Relaxed structures: CaPd2Sn

The outermost plane of Ca on both faces of a (001) film of CaPd2Sn was replaced by Mg, Sr or Cd. The film has 16 atoms in its cell. They relaxed, at the in-plane lattice that an earlier step gave it.

A (001) film of CaPd2Sn, about 11 Å thick (on the ordered crystal's own axes), relaxed in PBEsol:
16
Lattice="4.5683 0 0 0 6.8236 0 0 0 21.742" pbc="T T F"
Ca 2.284 3.412 6.605
Sn 2.284 0 7.173
Pd 0 1.41 7.403
Pd 0 5.413 7.403
Pd 2.284 1.98 9.035
Pd 2.284 4.844 9.035
Sn 0 3.412 9.231
Ca 0 0 9.968
Ca 2.284 3.412 11.774
Sn 2.284 0 12.511
Pd 0 1.432 12.707
Pd 0 5.392 12.707
Pd 2.284 2.001 14.339
Pd 2.284 4.822 14.339
Sn 0 3.412 14.569
Ca 0 0 15.137

A (001) film of CaPd2Sn, about 11 Å thick (on the ordered crystal's own axes), relaxed in r2SCAN:
16
Lattice="4.5683 0 0 0 6.8236 0 0 0 21.742" pbc="T T F"
Ca 2.284 3.412 6.526
Sn 2.284 0 7.097
Pd 0 1.416 7.338
Pd 0 5.408 7.338
Pd 2.284 1.973 8.985
Pd 2.284 4.851 8.985
Sn 0 3.412 9.184
Ca 0 0 9.963
Ca 2.284 3.412 11.779
Sn 2.284 0 12.558
Pd 0 1.439 12.757
Pd 0 5.384 12.757
Pd 2.284 1.996 14.404
Pd 2.284 4.827 14.404
Sn 0 3.412 14.645
Ca 0 0 15.216

A (001) film of CaPd2Sn, about 11 Å thick (on the ordered crystal's own axes), with Mg for the outermost Ca, relaxed in PBEsol:
16
Lattice="4.5683 0 0 0 6.8236 0 0 0 21.5319" pbc="T T F"
Mg 2.284 3.412 6.828
Sn 2.284 0 7.084
Pd 0 1.475 7.294
Pd 0 5.349 7.294
Pd 2.284 1.96 8.988
Pd 2.284 4.864 8.988
Sn 0 3.412 9.211
Ca 0 0 9.809
Ca 2.284 3.412 11.723
Sn 2.284 0 12.321
Pd 0 1.452 12.544
Pd 0 5.372 12.544
Pd 2.284 1.937 14.238
Pd 2.284 4.887 14.238
Sn 0 3.412 14.448
Mg 0 0 14.704

A (001) film of CaPd2Sn, about 11 Å thick (on the ordered crystal's own axes), with Mg for the outermost Ca, relaxed in r2SCAN:
16
Lattice="4.5683 0 0 0 6.8236 0 0 0 21.5319" pbc="T T F"
Mg 2.284 3.412 6.778
Sn 2.284 0 7.007
Pd 0 1.482 7.223
Pd 0 5.342 7.223
Pd 2.284 1.954 8.935
Pd 2.284 4.869 8.935
Sn 0 3.412 9.152
Ca 0 0 9.8
Ca 2.284 3.412 11.732
Sn 2.284 0 12.38
Pd 0 1.458 12.597
Pd 0 5.366 12.597
Pd 2.284 1.93 14.309
Pd 2.284 4.894 14.309
Sn 0 3.412 14.525
Mg 0 0 14.753

A (001) film of CaPd2Sn, about 11 Å thick (on the ordered crystal's own axes), with Sr for the outermost Ca, relaxed in PBEsol:
16
Lattice="4.5683 0 0 0 6.8236 0 0 0 21.5319" pbc="T T F"
Sr 2.284 3.412 6.28
Sn 2.284 0 7.085
Pd 0 1.397 7.292
Pd 0 5.427 7.292
Pd 2.284 1.992 8.91
Pd 2.284 4.831 8.91
Sn 0 3.412 9.103
Ca 0 0 9.879
Ca 2.284 3.412 11.652
Sn 2.284 0 12.429
Pd 0 1.419 12.622
Pd 0 5.404 12.622
Pd 2.284 2.015 14.239
Pd 2.284 4.809 14.239
Sn 0 3.412 14.447
Sr 0 0 15.252

A (001) film of CaPd2Sn, about 11 Å thick (on the ordered crystal's own axes), with Sr for the outermost Ca, relaxed in r2SCAN:
16
Lattice="4.5683 0 0 0 6.8236 0 0 0 21.5319" pbc="T T F"
Sr 2.284 3.412 6.182
Sn 2.284 0 7.013
Pd 0 1.402 7.227
Pd 0 5.422 7.227
Pd 2.284 1.987 8.859
Pd 2.284 4.837 8.859
Sn 0 3.412 9.057
Ca 0 0 9.875
Ca 2.284 3.412 11.657
Sn 2.284 0 12.475
Pd 0 1.425 12.673
Pd 0 5.398 12.673
Pd 2.284 2.01 14.304
Pd 2.284 4.813 14.304
Sn 0 3.412 14.519
Sr 0 0 15.35

A (001) film of CaPd2Sn, about 11 Å thick (on the ordered crystal's own axes), with Cd for the outermost Ca, relaxed in PBEsol:
16
Lattice="4.5683 0 0 0 6.8236 0 0 0 21.5319" pbc="T T F"
Cd 2.284 3.412 6.718
Sn 2.284 0 7.119
Pd 0 1.517 7.277
Pd 0 5.307 7.277
Pd 2.284 1.958 9.025
Pd 2.284 4.865 9.025
Sn 0 3.412 9.258
Ca 0 0 9.784
Ca 2.284 3.412 11.748
Sn 2.284 0 12.274
Pd 0 1.454 12.507
Pd 0 5.37 12.507
Pd 2.284 1.895 14.255
Pd 2.284 4.929 14.255
Sn 0 3.412 14.412
Cd 0 0 14.813

A (001) film of CaPd2Sn, about 11 Å thick (on the ordered crystal's own axes), with Cd for the outermost Ca, relaxed in r2SCAN:
16
Lattice="4.5683 0 0 0 6.8236 0 0 0 21.5319" pbc="T T F"
Cd 2.284 3.412 6.603
Sn 2.284 0 7.034
Pd 0 1.518 7.189
Pd 0 5.306 7.189
Pd 2.284 1.965 8.943
Pd 2.284 4.859 8.943
Sn 0 3.412 9.177
Ca 0 0 9.78
Ca 2.284 3.412 11.752
Sn 2.284 0 12.355
Pd 0 1.447 12.589
Pd 0 5.376 12.589
Pd 2.284 1.894 14.343
Pd 2.284 4.93 14.343
Sn 0 3.412 14.498
Cd 0 0 14.929
